Orthorhombic ZrWO4F2 from first principles

The starting structure is that of TaO2F (P4/mmm), with Ta replaced by equal parts of Zr and W in one ordered arrangement.

VASP relaxed the cell in PBE, with PBE PAW potentials (O, F, Zr_sv, W_sv), a 520 eV cutoff, Gaussian smearing of 0.1 eV. A copy was also relaxed with the machine-learned potential PET-OMAD-S.

Computing times, on virtual CPUs of a shared server
Method | k-points | One run
PBE (VASP) | 10×9×5 | 3.5 min on 4 CPUs
PET-OMAD-S | n/a | under 1 s on 1 CPU
One run is the wall time to compute the 8-atom cell from scratch, at fixed geometry with those k-points, plus any analysis of its bands, orbitals and charges, which differs between methods.

A machine-learned potential finds that this structure, once disturbed, distorts and gains at least 43 meV per atom.

Property | PBE | PET-OMAD-S
Formation energy (eV/atom) | −2.645 | n/a
Volume per atom (Å³) | 16.19 | 15.78
Bulk modulus (GPa) | n/a | 146

It has no band gap in PBE.

At 0 K, PET-OMAD-S finds it unstable, with imaginary vibration at the zone centre (down to 209i cm⁻¹).

The crystal is orthorhombic, Pmmm (No. 47), with a = 3.911 Å, b = 4.149 Å, c = 7.982 Å. Its sites are O 1b (1/2, 0, 0), 2q (0, 0, 0.229), 1d (1/2, 0, 1/2); F 1e (0, 1/2, 0), 1g (0, 1/2, 1/2); Zr 1c (0, 0, 1/2); W 1a (0, 0, 0). Zr has 2 F at 2.07 and 4 O at 1.96 to 2.16 Å; W has 2 F at 2.07 and 4 O at 1.83 to 1.96 Å.